Relaxed structures: MgPbO2

Films of MgPbO2 with (100) faces were cut to different thicknesses. Each has the bulk's composition, and bare surfaces. Indices refer to the conventional cell of the ordered crystal (P4/nmm). The in-plane lattice was held at the bulk's, and all atoms relaxed.

The (100) surface of MgPbO2 (P4/nmm), 4.0 Å film, relaxed in PBEsol (VASP):
8
Lattice="3.9787 0 0 0 9.1046 0 0 0 14.9987" pbc="T T F"
Pb 1.989 3.702 6.323
O 0 4.849 6.551
O 1.989 1.043 7.409
Mg 1.989 8.163 7.445
Mg 0 0.942 7.554
O 0 8.062 7.589
O 1.989 4.255 8.448
Pb 0 5.402 8.676

The (100) surface of MgPbO2 (P4/nmm), 6.0 Å film, relaxed in PBEsol (VASP):
12
Lattice="3.9787 0 0 0 9.1046 0 0 0 16.9974" pbc="T T F"
Pb 1.989 3.268 6.514
Mg 1.989 0.046 6.6
O 0 4.351 6.553
O 0 9.063 6.565
Mg 0 0.416 8.499
O 1.989 0.687 8.499
O 1.989 4.274 8.499
Pb 0 5.544 8.499
Mg 1.989 0.046 10.398
O 0 4.351 10.444
O 0 9.063 10.432
Pb 1.989 3.268 10.484

The (100) surface of MgPbO2 (P4/nmm), 8.0 Å film, relaxed in PBEsol (VASP):
16
Lattice="3.9787 0 0 0 9.1046 0 0 0 18.996" pbc="T T F"
O 0 8.884 6.519
O 0 4.176 6.554
Mg 1.989 8.994 6.574
Pb 1.989 3.096 6.713
Pb 0 5.602 8.279
O 1.989 0.27 8.52
O 1.989 4.391 8.514
Mg 0 9.1 8.498
Mg 1.989 0.005 10.498
O 0 4.714 10.482
O 0 8.835 10.476
Pb 1.989 3.502 10.717
Pb 0 6.009 12.283
Mg 0 0.11 12.422
O 1.989 4.928 12.442
O 1.989 0.221 12.477
